Relaxed structures: GaSe

In GaSe, one Se atom in 14 (site 2 of 2) was replaced by As or Bi. All runs used one cell of 28 atoms, in which the atoms and the lattice relaxed.

As substituting for Se (site 2 of 2) in GaSe (R3m), 1 in 14, relaxed in r2SCAN+D3(BJ) (VASP):
{"group": "R3", "cell": {"a": 9.992, "c": 23.467}, "sites": [["As", "3a", 0, 0, 0.4211], ["Ga", "3a", 0, 0, 0.807], ["Ga", "3a", 0, 0, 0.9102], ["Ga", "9b", 0.0467, 0.8155, 0.4698], ["Ga", "9b", 0.0481, 0.8087, 0.5744], ["Ga", "9b", 0.142, 0.4293, 0.8061], ["Ga", "9b", 0.1424, 0.4288, 0.9096], ["Se", "3a", 0, 0, 0.6225], ["Se", "9b", 0.0453, 0.8091, 0.0917], ["Se", "9b", 0.0471, 0.8089, 0.2911], ["Se", "9b", 0.1424, 0.4276, 0.6246], ["Se", "9b", 0.1433, 0.4311, 0.4251]]}

As substituting for Se (site 2 of 2) in GaSe (R3m), 1 in 14, relaxed in PBE+D3(BJ) (GPAW):
{"group": "R3", "cell": {"a": 10.062, "c": 23.268}, "sites": [["As", "3a", 0, 0, 0.4169], ["Ga", "3a", 0, 0, 0.8062], ["Ga", "3a", 0, 0, 0.9113], ["Ga", "9b", 0.0466, 0.8166, 0.4687], ["Ga", "9b", 0.048, 0.8089, 0.5751], ["Ga", "9b", 0.1419, 0.4291, 0.8053], ["Ga", "9b", 0.1425, 0.4286, 0.9107], ["Se", "3a", 0, 0, 0.6251], ["Se", "9b", 0.0454, 0.8091, 0.0894], ["Se", "9b", 0.0473, 0.809, 0.2937], ["Se", "9b", 0.1425, 0.4274, 0.6272], ["Se", "9b", 0.1433, 0.4311, 0.4227]]}

Bi substituting for Se (site 2 of 2) in GaSe (R3m), 1 in 14, relaxed in r2SCAN+D3(BJ) (VASP):
{"group": "R3", "cell": {"a": 10.069, "c": 23.701}, "sites": [["Bi", "3a", 0, 0, 0.4111], ["Ga", "3a", 0, 0, 0.8089], ["Ga", "3a", 0, 0, 0.9112], ["Ga", "9b", 0.051, 0.8095, 0.5741], ["Ga", "9b", 0.0515, 0.8066, 0.4706], ["Ga", "9b", 0.1395, 0.4311, 0.807], ["Ga", "9b", 0.1412, 0.4281, 0.9095], ["Se", "3a", 0, 0, 0.6203], ["Se", "9b", 0.0397, 0.8081, 0.0933], ["Se", "9b", 0.0466, 0.808, 0.2897], ["Se", "9b", 0.1414, 0.4277, 0.6248], ["Se", "9b", 0.1432, 0.4366, 0.4265]]}
